Computed properties of V5Au (Cmmm)

V5Au was built from V5Ir (Cmmm) by replacing Ir by Au.

r2SCAN: meta-GGA DFT, gave the structure
HSE06: hybrid DFT, relaxed for itself

Computing times, on virtual CPUs of a shared AMD EPYC server
Method | k-points | One run
r2SCAN | 10×10×13 | 69 s on 1 CPU
r2SCAN+SOC | 10×10×13 | 1.9 min on 2 CPUs
HSE06 | 8×8×11 | 44 s on 8 CPUs
One run is the wall time to compute the 6-atom cell from scratch, at fixed geometry with those k-points, plus any analysis of its bands, orbitals and charges, which differs between methods.

The plasma energy is the unscreened one, from the bands' slopes on the Fermi surface, which was sampled on a fine grid of its own, and not on the k-mesh. It is not the plasmon's energy, which is shifted by transitions between bands. Among metals that have been measured, Drude fits to optical data mostly come within 10% of such values for simple and noble metals. They are up to about 40% lower for transition metals and their compounds, and lower still for strongly correlated ones. The mean over directions is a root mean square. Spin-orbit coupling can matter with Au: in tests on metals with 5d elements, it lowered the plasma energy by 5% typically and 17% at most. The product ρλ of resistivity and mean free path follows from the Fermi surface alone, which was sampled on a fine grid of its own, and not on the k-mesh. It assumes one mean free path λ for all electrons, and gives neither ρ nor λ by itself. The smaller it is, the less resistivity a thin film's or wire's surfaces add. As a guide to real films it is rough: among metals that have been measured, fits to resistivity against thickness match it for some, and are larger for most, at times tenfold. The mean over directions is a harmonic one. Spin-orbit coupling can matter with Au: in tests on W and Pt, it raised ρλ by 10 to 25%. HSE06 tends to make a metal's bands too wide and its moments too large, so a GGA is often nearer to measurement.

The crystal is orthorhombic (Cmmm). Its primitive cell in POSCAR format:
V5Au
1.0
2.2057 -6.1315 0
2.2057 6.1315 0
0 0 3.067
V Au
5 1
Direct
0 0 0
0.6811 0.3189 0
0.3189 0.6811 0
0.836 0.164 0.5
0.164 0.836 0.5
0.5 0.5 0.5

At 0 K, the machine-learned potential SevenNet-0 finds no imaginary vibration in a supercell of 12 atoms.

Method | Formation energy (eV/atom) | Volume per atom (Å³) | Drude plasma energy (mean over directions), in eV | Resistivity times mean free path, ρλ (mean over directions), in 10⁻¹⁶ Ω m²
r2SCAN | −0.050 | 13.83 | 3.77 | 11.49
HSE06 | −0.058 | 13.66 | n/a | n/a

It has no band gap in r2SCAN, and the states at the Fermi level are mainly V d. It has none in HSE06 either.